Relaxed structures: Mn2Ge

The amount of As in Mn2Ge was varied, by putting it in place of one Ge atom in cells of 36, 18 and 12 atoms. In each cell the atoms and the lattice relaxed.

Mn2Ge (P63/mmc), spin-polarized, relaxed in HSE03 (doubtful):
{"group": "P6_3/mmc", "cell": {"a": 4.496, "c": 5.656}, "sites": [["Ge", "2d", "1/3", "2/3", 0.75], ["Mn", "2a", 0, 0, 0], ["Mn", "2c", "1/3", "2/3", 0.25]]}

Mn2Ge (P63/mmc), spin-polarized, relaxed in HSE06 (doubtful):
{"group": "P6_3/mmc", "cell": {"a": 4.495, "c": 5.663}, "sites": [["Ge", "2d", "1/3", "2/3", 0.75], ["Mn", "2a", 0, 0, 0], ["Mn", "2c", "1/3", "2/3", 0.25]]}

As substituting for Ge in Mn2Ge (P63/mmc), 8.33% As, spin-polarized, relaxed in PBEsol:
{"group": "P-62m", "cell": {"a": 7.111, "c": 9.948}, "sites": [["As", "1b", 0, 0, 0.5], ["Ge", "1a", 0, 0, 0], ["Ge", "2c", "1/3", "2/3", 0], ["Ge", "2d", "1/3", "2/3", 0.5], ["Ge", "6i", 0, 0.6664, 0.2496], ["Mn", "2e", 0, 0, 0.2553], ["Mn", "3f", 0, 0.6657, 0], ["Mn", "3g", 0, 0.6711, 0.5], ["Mn", "4h", "1/3", "2/3", 0.2484], ["Mn", "6i", 0, 0.3326, 0.125], ["Mn", "6i", 0, 0.3355, 0.3747]]}

As substituting for Ge in Mn2Ge (P63/mmc), 8.33% As, spin-polarized, relaxed in r2SCAN (doubtful):
{"group": "P-62m", "cell": {"a": 7.361, "c": 10.576}, "sites": [["As", "1b", 0, 0, 0.5], ["Ge", "1a", 0, 0, 0], ["Ge", "2c", "1/3", "2/3", 0], ["Ge", "2d", "1/3", "2/3", 0.5], ["Ge", "6i", 0, 0.6665, 0.249], ["Mn", "2e", 0, 0, 0.2512], ["Mn", "3f", 0, 0.6664, 0], ["Mn", "3g", 0, 0.6685, 0.5], ["Mn", "4h", "1/3", "2/3", 0.2492], ["Mn", "6i", 0, 0.3328, 0.1251], ["Mn", "6i", 0, 0.3363, 0.3748]]}

As substituting for Ge in Mn2Ge (P63/mmc), 16.7% As, spin-polarized, relaxed in PBEsol:
{"group": "R32", "cell": {"a": 7.1, "c": 14.911}, "sites": [["As", "3a", 0, 0, 0], ["Ge", "6c", 0, 0, 0.3313], ["Ge", "9e", 0, 0.3333, 0.5], ["Mn", "3b", 0, 0, 0.5], ["Mn", "6c", 0, 0, 0.161], ["Mn", "9d", 0, 0.3282, 0], ["Mn", "18f", 0.0004, 0.6639, 0.9165]]}

As substituting for Ge in Mn2Ge (P63/mmc), 16.7% As, spin-polarized, relaxed in r2SCAN (doubtful):
{"group": "R32", "cell": {"a": 7.369, "c": 15.862}, "sites": [["As", "3b", 0, 0, 0.5], ["Ge", "6c", 0, 0, 0.1669], ["Ge", "9d", 0, 0.3331, 0], ["Mn", "3a", 0, 0, 0], ["Mn", "6c", 0, 0, 0.3339], ["Mn", "9e", 0, 0.3318, 0.5], ["Mn", "18f", 0.0004, 0.6638, 0.4165]]}

As substituting for Ge in Mn2Ge (P63/mmc), 16.7% As, spin-polarized, relaxed in HSE03 (doubtful):
{"group": "R32", "cell": {"a": 7.805, "c": 16.962}, "sites": [["As", "3b", 0, 0, 0.5], ["Ge", "6c", 0, 0, 0.1671], ["Ge", "9d", 0, 0.3328, 0], ["Mn", "3a", 0, 0, 0], ["Mn", "6c", 0, 0, 0.3348], ["Mn", "9e", 0, 0.3334, 0.5], ["Mn", "18f", 0.0001, 0.6619, 0.5837]]}

As substituting for Ge in Mn2Ge (P63/mmc), 16.7% As, spin-polarized, relaxed in HSE06 (doubtful):
{"group": "R32", "cell": {"a": 7.814, "c": 17.003}, "sites": [["As", "3a", 0, 0, 0], ["Ge", "6c", 0, 0, 0.333], ["Ge", "9e", 0, 0.3328, 0.5], ["Mn", "3b", 0, 0, 0.5], ["Mn", "6c", 0, 0, 0.1651], ["Mn", "9d", 0, 0.3334, 0], ["Mn", "18f", 0.0003, 0.6614, 0.0836]]}

As substituting for Ge in Mn2Ge (P63/mmc), 25% As, spin-polarized, relaxed in PBEsol:
12
Lattice="4.0949 0 0 -2.0475 3.5463 0 0 0 9.931" pbc="T T T"
Ge 2.047 1.182 1.22
Mn 0 2.364 1.276
Mn 0 0 2.474
Mn 2.047 1.182 3.724
As 0 2.364 3.724
Mn 0 0 4.975
Ge 2.047 1.182 6.229
Mn 0 2.364 6.172
Mn 0 0 7.451
Mn 2.047 1.182 8.69
Ge 0 2.364 8.69
Mn 0 0 9.929

As substituting for Ge in Mn2Ge (P63/mmc), 25% As, spin-polarized, relaxed in r2SCAN (doubtful):
12
Lattice="4.2652 0 0 -2.1326 3.6938 0 0 0 10.5846" pbc="T T T"
Mn 0 0 0.002
Ge 2.133 1.231 1.294
Mn 0 2.463 1.32
Mn 0 0 2.637
Mn 2.133 1.231 3.969
As 0 2.463 3.969
Mn 0 0 5.302
Ge 2.133 1.231 6.644
Mn 0 2.463 6.619
Mn 0 0 7.936
Mn 2.133 1.231 9.262
Ge 0 2.463 9.262

As substituting for Ge in Mn2Ge (P63/mmc), 25% As, spin-polarized, relaxed in HSE03 (doubtful):
12
Lattice="4.5214 0 0 -2.2607 3.9157 0 0 0 11.3108" pbc="T T T"
Mn 0 0 0.007
Ge 2.261 1.305 1.403
Mn 0 2.61 1.402
Mn 0 0 2.811
Mn 2.261 1.305 4.242
As 0 2.61 4.242
Mn 0 0 5.672
Ge 2.261 1.305 7.08
Mn 0 2.61 7.081
Mn 0 0 8.476
Mn 2.261 1.305 9.897
Ge 0 2.61 9.897

As substituting for Ge in Mn2Ge (P63/mmc), 25% As, spin-polarized, relaxed in HSE06 (doubtful):
12
Lattice="4.524 0 0 -2.262 3.9179 0 0 0 11.3295" pbc="T T T"
Mn 0 0 0.01
Ge 2.262 1.306 1.398
Mn 0 2.612 1.408
Mn 0 0 2.816
Mn 2.262 1.306 4.249
As 0 2.612 4.249
Mn 0 0 5.681
Ge 2.262 1.306 7.099
Mn 0 2.612 7.089
Mn 0 0 8.488
Mn 2.262 1.306 9.913
Ge 0 2.612 9.913
